Relaxed structures: WTiMo2Te8

A uniaxial stress strained WTiMo2Te8 along [010]. Positive strain is tensile. Indices refer to the conventional cell of the ordered crystal (Imm2). On the hexagonal axes of the simpler crystal in which Ti and W aren't told apart, [010] is of the type <0001>. The atoms and the rest of the lattice relaxed, so that the only stress is the imposed one.

WTiMo2Te8 (Imm2), relaxed in rev-vdW-DF2 (VASP):
{"group": "Imm2", "cell": {"a": 3.568, "b": 27.676, "c": 6.219}, "sites": [["Mo", "4d", 0, 0.2499, 0.6666], ["Te", "4d", 0, 0.0678, 0.6676], ["Te", "4d", 0, 0.185, 0.3334], ["Te", "4d", 0, 0.3149, 0.3342], ["Te", "4d", 0, 0.4365, 0.668], ["Ti", "2b", 0, 0.5, 0.3146], ["W", "2a", 0, 0, 0.3459]]}

WTiMo2Te8 (Imm2), -2.4% uniaxial strain along [010], relaxed in r2SCAN+rVV10 (VASP):
{"group": "Imm2", "cell": {"a": 3.59, "b": 27.39, "c": 6.26}, "sites": [["Mo", "4d", 0, 0.2499, 0.3331], ["Te", "4d", 0, 0.0676, 0.3333], ["Te", "4d", 0, 0.1853, 0.6664], ["Te", "4d", 0, 0.3146, 0.6655], ["Te", "4d", 0, 0.4369, 0.3315], ["Ti", "2b", 0, 0.5, 0.6871], ["W", "2a", 0, 0, 0.6534]]}

WTiMo2Te8 (Imm2), -2.4% uniaxial strain along [010], relaxed in rev-vdW-DF2 (VASP):
{"group": "Imm2", "cell": {"a": 3.58, "b": 27.001, "c": 6.241}, "sites": [["Mo", "4d", 0, 0.2499, 0.6664], ["Te", "4d", 0, 0.0688, 0.6677], ["Te", "4d", 0, 0.1838, 0.3331], ["Te", "4d", 0, 0.3161, 0.334], ["Te", "4d", 0, 0.4353, 0.668], ["Ti", "2b", 0, 0.5, 0.3161], ["W", "2a", 0, 0, 0.3455]]}

WTiMo2Te8 (Imm2), -1.2% uniaxial strain along [010], relaxed in r2SCAN+rVV10 (VASP):
{"group": "Imm2", "cell": {"a": 3.585, "b": 27.727, "c": 6.251}, "sites": [["Mo", "4d", 0, 0.2499, 0.6668], ["Te", "4d", 0, 0.067, 0.6667], ["Te", "4d", 0, 0.1859, 0.3336], ["Te", "4d", 0, 0.314, 0.3344], ["Te", "4d", 0, 0.4374, 0.6686], ["Ti", "2b", 0, 0.5, 0.3132], ["W", "2a", 0, 0, 0.3465]]}

WTiMo2Te8 (Imm2), -1.2% uniaxial strain along [010], relaxed in rev-vdW-DF2 (VASP):
{"group": "Imm2", "cell": {"a": 3.574, "b": 27.333, "c": 6.231}, "sites": [["Mo", "4d", 0, 0.2499, 0.6664], ["Te", "4d", 0, 0.0683, 0.6677], ["Te", "4d", 0, 0.1844, 0.3331], ["Te", "4d", 0, 0.3155, 0.334], ["Te", "4d", 0, 0.4359, 0.6681], ["Ti", "2b", 0, 0.5, 0.3154], ["W", "2a", 0, 0, 0.3459]]}

WTiMo2Te8 (Imm2), +1.2% uniaxial strain along [010], relaxed in r2SCAN+rVV10 (VASP):
{"group": "Imm2", "cell": {"a": 3.577, "b": 28.4, "c": 6.235}, "sites": [["Mo", "4d", 0, 0.2499, 0.3334], ["Te", "4d", 0, 0.0658, 0.333], ["Te", "4d", 0, 0.1872, 0.6665], ["Te", "4d", 0, 0.3127, 0.6659], ["Te", "4d", 0, 0.4386, 0.331], ["Ti", "2b", 0, 0.5, 0.687], ["W", "2a", 0, 0, 0.6532]]}

WTiMo2Te8 (Imm2), +1.2% uniaxial strain along [010], relaxed in rev-vdW-DF2 (VASP):
{"group": "Imm2", "cell": {"a": 3.564, "b": 27.997, "c": 6.209}, "sites": [["Mo", "4d", 0, 0.2499, 0.6663], ["Te", "4d", 0, 0.0673, 0.668], ["Te", "4d", 0, 0.1856, 0.333], ["Te", "4d", 0, 0.3143, 0.3338], ["Te", "4d", 0, 0.437, 0.6685], ["Ti", "2b", 0, 0.5, 0.3145], ["W", "2a", 0, 0, 0.3462]]}

WTiMo2Te8 (Imm2), +2.4% uniaxial strain along [010], relaxed in r2SCAN+rVV10 (VASP):
{"group": "Imm2", "cell": {"a": 3.574, "b": 28.737, "c": 6.229}, "sites": [["Mo", "4d", 0, 0.2499, 0.3334], ["Te", "4d", 0, 0.0651, 0.333], ["Te", "4d", 0, 0.1879, 0.6665], ["Te", "4d", 0, 0.3121, 0.666], ["Te", "4d", 0, 0.4392, 0.3309], ["Ti", "2b", 0, 0.5, 0.6869], ["W", "2a", 0, 0, 0.6533]]}

WTiMo2Te8 (Imm2), +2.4% uniaxial strain along [010], relaxed in rev-vdW-DF2 (VASP):
{"group": "Imm2", "cell": {"a": 3.561, "b": 28.329, "c": 6.2}, "sites": [["Mo", "4d", 0, 0.2499, 0.3339], ["Te", "4d", 0, 0.0667, 0.3317], ["Te", "4d", 0, 0.1863, 0.6671], ["Te", "4d", 0, 0.3137, 0.6665], ["Te", "4d", 0, 0.4376, 0.3312], ["Ti", "2b", 0, 0.5, 0.6856], ["W", "2a", 0, 0, 0.6535]]}

WTiMo2Te8 (Imm2), +2.4% uniaxial strain along [010], other dimensions held, relaxed in r2SCAN+rVV10 (VASP):
{"group": "Imm2", "cell": {"a": 3.58, "b": 28.737, "c": 6.241}, "sites": [["Mo", "4d", 0, 0.2499, 0.6667], ["Te", "4d", 0, 0.0651, 0.6668], ["Te", "4d", 0, 0.1879, 0.3336], ["Te", "4d", 0, 0.312, 0.3341], ["Te", "4d", 0, 0.4392, 0.669], ["Ti", "2b", 0, 0.5, 0.3131], ["W", "2a", 0, 0, 0.3464]]}

WTiMo2Te8 (Imm2), +2.4% uniaxial strain along [010], other dimensions held, relaxed in rev-vdW-DF2 (VASP):
{"group": "Imm2", "cell": {"a": 3.569, "b": 28.329, "c": 6.219}, "sites": [["Mo", "4d", 0, 0.2499, 0.6666], ["Te", "4d", 0, 0.0665, 0.6676], ["Te", "4d", 0, 0.1864, 0.3334], ["Te", "4d", 0, 0.3136, 0.334], ["Te", "4d", 0, 0.4377, 0.6684], ["Ti", "2b", 0, 0.5, 0.3142], ["W", "2a", 0, 0, 0.3459]]}
